Relaxed structures: Sn2Si4C3Ge3

Hydrostatic pressure was applied to Sn2Si4C3Ge3. The atoms and the lattice relaxed at each pressure.

Sn2Si4C3Ge3 (P3m1), at 1 GPa, relaxed in rev-vdW-DF2 (VASP):
{"group": "P3m1", "cell": {"a": 3.127, "c": 23.302}, "sites": [["C", "1a", 0, 0, 0.2403], ["C", "1b", "1/3", "2/3", 0.3478], ["C", "1b", "1/3", "2/3", 0.8761], ["Ge", "1a", 0, 0, 0.4992], ["Ge", "1c", "2/3", "1/3", 0.1057], ["Ge", "1c", "2/3", "1/3", 0.7466], ["Si", "1a", 0, 0, 0.3204], ["Si", "1b", "1/3", "2/3", 0.4283], ["Si", "1c", "2/3", "1/3", 0.2122], ["Si", "1c", "2/3", "1/3", 0.8554], ["Sn", "1a", 0, 0, 0.6358], ["Sn", "1b", "1/3", "2/3", 0.9785]]}

Sn2Si4C3Ge3 (P3m1), at 2 GPa, relaxed in rev-vdW-DF2 (VASP):
{"group": "P3m1", "cell": {"a": 3.118, "c": 23.151}, "sites": [["C", "1a", 0, 0, 0.2397], ["C", "1b", "1/3", "2/3", 0.3478], ["C", "1b", "1/3", "2/3", 0.8763], ["Ge", "1a", 0, 0, 0.5005], ["Ge", "1c", "2/3", "1/3", 0.1046], ["Ge", "1c", "2/3", "1/3", 0.7465], ["Si", "1a", 0, 0, 0.3202], ["Si", "1b", "1/3", "2/3", 0.4287], ["Si", "1c", "2/3", "1/3", 0.2114], ["Si", "1c", "2/3", "1/3", 0.8555], ["Sn", "1a", 0, 0, 0.6357], ["Sn", "1b", "1/3", "2/3", 0.9793]]}

Sn2Si4C3Ge3 (P3m1), at 4 GPa, relaxed in rev-vdW-DF2 (VASP):
{"group": "P3m1", "cell": {"a": 3.099, "c": 22.92}, "sites": [["C", "1a", 0, 0, 0.2389], ["C", "1b", "1/3", "2/3", 0.3479], ["C", "1b", "1/3", "2/3", 0.8766], ["Ge", "1a", 0, 0, 0.5021], ["Ge", "1c", "2/3", "1/3", 0.1032], ["Ge", "1c", "2/3", "1/3", 0.7463], ["Si", "1a", 0, 0, 0.32], ["Si", "1b", "1/3", "2/3", 0.4294], ["Si", "1c", "2/3", "1/3", 0.2105], ["Si", "1c", "2/3", "1/3", 0.8556], ["Sn", "1a", 0, 0, 0.6354], ["Sn", "1b", "1/3", "2/3", 0.9803]]}
